Relaxed structures: InGa4PAs4

In InGa4PAs4, every In atom was replaced by Al or Sb. Each began in the structure of InGa4PAs4, and the atoms and the lattice relaxed within its symmetry.

AlGa4PAs4 (Cm), relaxed in PBE (VASP):
{"group": "Cm", "cell": {"a": 13.353, "b": 4.031, "c": 9.862, "beta": 119.54}, "sites": [["Al", "2a", 0.1015, 0.5, 0.402], ["As", "2a", 0.0014, 0, 0.7519], ["As", "2a", 0.0985, 0.5, 0.149], ["As", "2a", 0.2011, 0, 0.5537], ["As", "2a", 0.3993, 0, 0.3456], ["Ga", "2a", 0.2048, 0, 0.8086], ["Ga", "2a", 0.2986, 0.5, 0.1918], ["Ga", "2a", 0.4011, 0, 0.5987], ["Ga", "2a", 0.4942, 0.5, 0.9991], ["P", "2a", 0.2995, 0.5, 0.9496]]}
